Relaxed structures: TaSi2

In TaSi2, one Si atom in 18 was replaced by Fe, Zn or Bi. All runs used one cell of 27 atoms, in which the atoms and the lattice relaxed.

TaSi2 (P3112), relaxed in r2SCAN+rVV10:
{"group": "P3_112", "cell": {"a": 4.768, "c": 6.552}, "sites": [["Si", "3a", 0.1586, 0.3171, "2/3"], ["Si", "3a", 0.3169, 0.1584, 0], ["Ta", "3a", 0.5001, 0.0002, "2/3"]]}

Fe substituting for Si in TaSi2 (P3112), 1 in 18, spin-polarized, relaxed in r2SCAN:
27
Lattice="-2.3856 4.1286 6.5975 -2.3856 -4.1286 6.5975 4.7773 0 6.5997" pbc="T T T"
Ta -1.164 -2.071 4.338
Si 1.139 -0.651 4.386
Si -1.121 0.639 4.411
Fe -2.386 -2.695 6.598
Si -0.067 -1.369 6.601
Ta -2.386 0.038 6.598
Ta 2.364 -0.014 6.588
Si 0.003 1.305 6.6
Si -2.386 2.9 6.598
Si -1.266 -3.452 8.76
Ta 1.202 -2.068 8.791
Si -1.162 -0.698 8.787
Si 3.651 -0.636 8.767
Si 1.138 0.646 8.802
Ta -1.202 2.054 8.79
Si 1.272 -3.452 11.035
Ta -1.196 -2.068 11.004
Si 1.168 -0.698 11.007
Si -3.645 -0.636 11.028
Si -1.132 0.646 10.992
Ta 1.208 2.054 11.005
Si 0.073 -1.369 13.194
Ta -2.358 -0.014 13.206
Si 0.003 1.305 13.194
Si -1.133 -0.651 15.408
Si 1.127 0.639 15.384
Ta 1.17 -2.071 15.457

Fe substituting for Si in TaSi2 (P3112), 1 in 18, spin-polarized, relaxed in PBEsol:
27
Lattice="-2.375 4.1115 6.5906 -2.375 -4.1115 6.5906 4.7509 0 6.5909" pbc="T T T"
Ta -1.171 -2.062 4.349
Si 1.138 -0.65 4.384
Si -1.128 0.641 4.405
Fe -2.375 -2.708 6.591
Si -0.081 -1.381 6.606
Ta -2.375 0.024 6.591
Ta 2.36 -0.015 6.587
Si 0 1.306 6.591
Si -2.375 2.897 6.591
Si -1.266 -3.428 8.732
Ta 1.198 -2.058 8.787
Si -1.16 -0.686 8.784
Si 3.624 -0.646 8.764
Si 1.141 0.654 8.789
Ta -1.194 2.051 8.779
Si 1.266 -3.428 11.04
Ta -1.197 -2.058 10.985
Si 1.16 -0.686 10.988
Si -3.623 -0.646 11.008
Si -1.14 0.654 10.983
Ta 1.195 2.051 10.993
Si 0.082 -1.381 13.166
Ta -2.359 -0.015 13.186
Si 0.001 1.306 13.181
Ta 1.171 -2.062 15.423
Si -1.137 -0.65 15.388
Si 1.129 0.641 15.367

Fe substituting for Si in TaSi2 (P3112), 1 in 18, spin-polarized, relaxed in r2SCAN+rVV10:
27
Lattice="-2.3812 4.1203 6.5893 -2.3812 -4.1203 6.5893 4.7673 0 6.5911" pbc="T T T"
Ta -1.162 -2.067 4.334
Si 1.138 -0.651 4.381
Si -1.12 0.638 4.405
Fe -2.381 -2.691 6.589
Si -0.066 -1.366 6.593
Ta -2.381 0.038 6.589
Ta 2.359 -0.014 6.581
Si 0.003 1.303 6.592
Si -2.381 2.894 6.589
Si -1.264 -3.445 8.749
Ta 1.199 -2.064 8.78
Si -1.161 -0.696 8.776
Si 3.642 -0.636 8.756
Si 1.136 0.646 8.791
Ta -1.2 2.05 8.779
Si 1.268 -3.445 11.021
Ta -1.194 -2.064 10.99
Si 1.165 -0.696 10.994
Si -3.637 -0.636 11.013
Si -1.131 0.646 10.978
Ta 1.204 2.05 10.991
Si 0.071 -1.366 13.177
Ta -2.354 -0.014 13.189
Si 0.002 1.303 13.178
Ta 1.167 -2.067 15.435
Si -1.133 -0.651 15.389
Si 1.124 0.638 15.365

Fe substituting for Si in TaSi2 (P3112), 1 in 18, spin-polarized, relaxed in HSE06:
27
Lattice="-2.3895 4.1351 6.5905 -2.3895 -4.1351 6.5905 4.7786 0 6.5903" pbc="T T T"
Ta -1.158 -2.077 4.327
Si 1.14 -0.653 4.379
Si -1.119 0.642 4.405
Fe -2.389 -2.683 6.59
Si -0.059 -1.358 6.586
Ta 2.359 -0.011 6.578
Ta -2.389 0.058 6.59
Si 0.004 1.313 6.593
Si -2.389 2.873 6.59
Si -1.265 -3.469 8.763
Ta 1.195 -2.072 8.779
Si -1.168 -0.7 8.775
Si 3.647 -0.637 8.753
Si 1.133 0.642 8.793
Ta -1.208 2.054 8.784
Si 1.265 -3.469 11.008
Ta -1.195 -2.072 10.992
Si 1.168 -0.7 10.997
Si -3.647 -0.637 11.019
Si -1.133 0.642 10.978
Ta 1.207 2.054 10.987
Si 0.059 -1.358 13.186
Ta -2.36 -0.011 13.193
Si -0.004 1.313 13.178
Ta 1.157 -2.077 15.445
Si -1.14 -0.653 15.392
Si 1.119 0.642 15.366

Zn substituting for Si in TaSi2 (P3112), 1 in 18, relaxed in r2SCAN:
27
Lattice="-2.3949 4.1419 6.584 -2.3949 -4.1419 6.584 4.7803 0 6.5805" pbc="T T T"
Ta -1.165 -2.068 4.324
Si 1.139 -0.65 4.375
Si -1.127 0.647 4.396
Zn -2.395 -2.765 6.584
Si -0.05 -1.349 6.569
Ta 2.348 -0.023 6.576
Ta -2.395 0.065 6.584
Si 0.002 1.317 6.583
Si -2.395 2.859 6.584
Si 3.645 -0.63 8.747
Si -1.269 -3.48 8.754
Ta 1.187 -2.07 8.773
Si -1.17 -0.688 8.762
Si 1.127 0.64 8.785
Ta -1.212 2.06 8.777
Si 1.26 -3.48 10.995
Ta -1.197 -2.07 10.975
Si 1.16 -0.688 10.987
Si -3.655 -0.63 11.001
Si -1.136 0.64 10.964
Ta 1.202 2.06 10.971
Si 0.04 -1.349 13.18
Ta -2.358 -0.023 13.173
Si -0.011 1.317 13.165
Ta 1.155 -2.068 15.425
Si -1.148 -0.65 15.373
Si 1.118 0.647 15.353

Zn substituting for Si in TaSi2 (P3112), 1 in 18, relaxed in PBEsol:
27
Lattice="-2.386 4.1264 6.5792 -2.386 -4.1264 6.5792 4.7613 0 6.5753" pbc="T T T"
Ta -1.162 -2.061 4.325
Si 1.142 -0.653 4.371
Si -1.13 0.649 4.393
Zn -2.386 -2.752 6.579
Si -0.049 -1.35 6.565
Ta 2.34 -0.023 6.571
Ta -2.386 0.062 6.579
Si 0.001 1.319 6.578
Si -2.386 2.844 6.579
Si -1.26 -3.462 8.746
Si 3.622 -0.634 8.742
Ta 1.183 -2.062 8.768
Si -1.17 -0.686 8.756
Si 1.129 0.643 8.777
Ta -1.206 2.053 8.77
Si 1.249 -3.462 10.988
Ta -1.193 -2.062 10.966
Si 1.16 -0.686 10.978
Si -3.632 -0.634 10.991
Si -1.139 0.643 10.957
Ta 1.196 2.053 10.964
Si 0.039 -1.35 13.169
Ta -2.351 -0.023 13.163
Si -0.012 1.319 13.156
Si 1.12 0.649 15.341
Ta 1.152 -2.061 15.409
Si -1.152 -0.653 15.363

Zn substituting for Si in TaSi2 (P3112), 1 in 18, relaxed in r2SCAN+rVV10:
27
Lattice="-2.3897 4.1331 6.5762 -2.3897 -4.1331 6.5762 4.7701 0 6.5728" pbc="T T T"
Ta -1.163 -2.064 4.32
Si 1.138 -0.65 4.37
Si -1.126 0.647 4.391
Zn -2.39 -2.759 6.576
Si -0.049 -1.346 6.561
Ta 2.344 -0.023 6.568
Ta -2.39 0.064 6.576
Si 0.002 1.315 6.575
Si -2.39 2.854 6.576
Si -1.266 -3.472 8.743
Si 3.637 -0.63 8.738
Ta 1.185 -2.066 8.763
Si -1.168 -0.686 8.752
Si 1.126 0.64 8.774
Ta -1.208 2.056 8.767
Si 1.257 -3.472 10.982
Ta -1.194 -2.066 10.962
Si 1.158 -0.686 10.974
Si -3.646 -0.63 10.988
Si -1.135 0.64 10.951
Ta 1.199 2.056 10.959
Si -0.011 1.315 13.15
Si 0.04 -1.346 13.164
Ta -2.353 -0.023 13.157
Si 1.116 0.647 15.335
Ta 1.154 -2.064 15.405
Si -1.147 -0.65 15.355

Zn substituting for Si in TaSi2 (P3112), 1 in 18, relaxed in HSE06:
27
Lattice="-2.3961 4.1439 6.5749 -2.3961 -4.1439 6.5749 4.7823 0 6.5713" pbc="T T T"
Ta -1.161 -2.069 4.312
Si 1.14 -0.651 4.369
Si -1.127 0.648 4.39
Zn -2.396 -2.763 6.575
Si -0.048 -1.348 6.558
Ta 2.348 -0.023 6.565
Ta -2.396 0.072 6.575
Si 0.002 1.32 6.575
Si -2.396 2.856 6.575
Si -1.27 -3.484 8.744
Si -1.173 -0.689 8.749
Si 3.645 -0.63 8.734
Ta 1.186 -2.072 8.761
Si 1.127 0.64 8.772
Ta -1.215 2.059 8.766
Si -1.137 0.64 10.949
Si 1.26 -3.484 10.977
Ta -1.196 -2.072 10.96
Si 1.163 -0.689 10.972
Si -3.655 -0.63 10.987
Ta 1.205 2.059 10.955
Si -0.012 1.32 13.147
Si 0.038 -1.348 13.163
Ta -2.357 -0.023 13.156
Si 1.117 0.648 15.331
Ta 1.151 -2.069 15.409
Si -1.15 -0.651 15.352

Bi substituting for Si in TaSi2 (P3112), 1 in 18, relaxed in r2SCAN:
27
Lattice="-2.4246 4.1956 6.6276 -2.4246 -4.1956 6.6276 4.8179 0 6.6163" pbc="T T T"
Ta -1.161 -2.07 4.313
Si 1.134 -0.688 4.426
Si -1.145 0.655 4.423
Bi -2.425 -2.819 6.628
Si 0.033 -1.276 6.605
Ta 2.355 -0.035 6.61
Ta -2.425 0.068 6.628
Si -0.001 1.343 6.622
Si -2.425 2.736 6.628
Ta 1.183 -2.088 8.822
Si -1.163 -0.64 8.848
Si 3.653 -0.64 8.808
Si 1.13 0.656 8.834
Ta -1.213 2.097 8.842
Si -1.173 -3.599 8.953
Si 1.142 -3.599 10.918
Ta -1.214 -2.088 11.05
Si 1.131 -0.64 11.023
Si -1.161 0.656 11.037
Ta 1.182 2.097 11.029
Si -3.685 -0.64 11.063
Si -0.031 1.343 13.25
Si -0.065 -1.276 13.267
Ta -2.387 -0.035 13.261
Si -1.166 -0.688 15.446
Si 1.114 0.655 15.448
Ta 1.13 -2.07 15.558

Bi substituting for Si in TaSi2 (P3112), 1 in 18, relaxed in PBEsol:
27
Lattice="-2.4154 4.179 6.6218 -2.4154 -4.179 6.6218 4.7995 0 6.6104" pbc="T T T"
Ta -1.158 -2.063 4.311
Si 1.134 -0.69 4.421
Si -1.147 0.656 4.42
Bi -2.415 -2.806 6.622
Si 0.032 -1.279 6.599
Ta 2.346 -0.033 6.603
Ta -2.415 0.068 6.622
Si 0 1.344 6.617
Si -2.415 2.725 6.622
Ta 1.18 -2.08 8.814
Si -1.166 -0.645 8.84
Si 3.634 -0.641 8.798
Si 1.132 0.657 8.827
Ta -1.21 2.088 8.833
Si -1.168 -3.578 8.943
Si 1.136 -3.578 10.911
Ta -1.211 -2.08 11.04
Si 1.135 -0.645 11.014
Si -1.163 0.657 11.027
Ta 1.179 2.088 11.021
Si -3.665 -0.641 11.056
Si -0.031 1.344 13.237
Si -0.064 -1.279 13.255
Ta -2.378 -0.033 13.251
Si -1.166 -0.69 15.433
Si 1.116 0.656 15.434
Ta 1.127 -2.063 15.543

Bi substituting for Si in TaSi2 (P3112), 1 in 18, relaxed in r2SCAN+rVV10:
27
Lattice="-2.4194 4.1859 6.6193 -2.4194 -4.1859 6.6193 4.8071 0 6.6078" pbc="T T T"
Ta -1.16 -2.066 4.309
Si 1.133 -0.686 4.42
Si -1.144 0.654 4.418
Bi -2.419 -2.812 6.619
Si 0.033 -1.275 6.596
Ta 2.351 -0.033 6.602
Ta -2.419 0.067 6.619
Si -0.001 1.34 6.614
Si -2.419 2.731 6.619
Ta 1.181 -2.084 8.81
Si -1.161 -0.64 8.837
Si 3.645 -0.639 8.797
Si 1.128 0.655 8.823
Ta -1.212 2.092 8.831
Si -1.172 -3.589 8.941
Si 1.14 -3.589 10.905
Ta -1.213 -2.084 11.036
Si -3.677 -0.639 11.049
Si 1.13 -0.64 11.01
Si -1.159 0.655 11.023
Ta 1.18 2.092 11.015
Ta -2.383 -0.033 13.244
Si -0.031 1.34 13.232
Si -0.065 -1.275 13.25
Si -1.164 -0.686 15.426
Si 1.112 0.654 15.428
Ta 1.128 -2.066 15.537

Bi substituting for Si in TaSi2 (P3112), 1 in 18, relaxed in HSE06:
27
Lattice="-2.4239 4.1928 6.6132 -2.4239 -4.1928 6.6132 4.8176 0 6.6023" pbc="T T T"
Ta -1.161 -2.07 4.307
Si 1.134 -0.689 4.417
Si -1.146 0.657 4.414
Bi -2.424 -2.817 6.613
Si 0.032 -1.279 6.591
Ta 2.358 -0.033 6.596
Ta -2.424 0.066 6.613
Si 0 1.343 6.607
Si -2.424 2.737 6.613
Ta 1.182 -2.087 8.802
Si -1.163 -0.642 8.827
Si 3.653 -0.641 8.789
Si 1.132 0.655 8.815
Ta -1.211 2.097 8.823
Si -1.18 -3.592 8.93
Si 1.15 -3.592 10.898
Ta -1.212 -2.087 11.027
Si -3.683 -0.641 11.04
Si 1.133 -0.642 11.001
Si -1.162 0.655 11.013
Ta 1.181 2.097 11.006
Si -0.062 -1.279 13.237
Ta -2.388 -0.033 13.233
Si -0.03 1.343 13.221
Si -1.164 -0.689 15.412
Si 1.116 0.657 15.415
Ta 1.131 -2.07 15.522
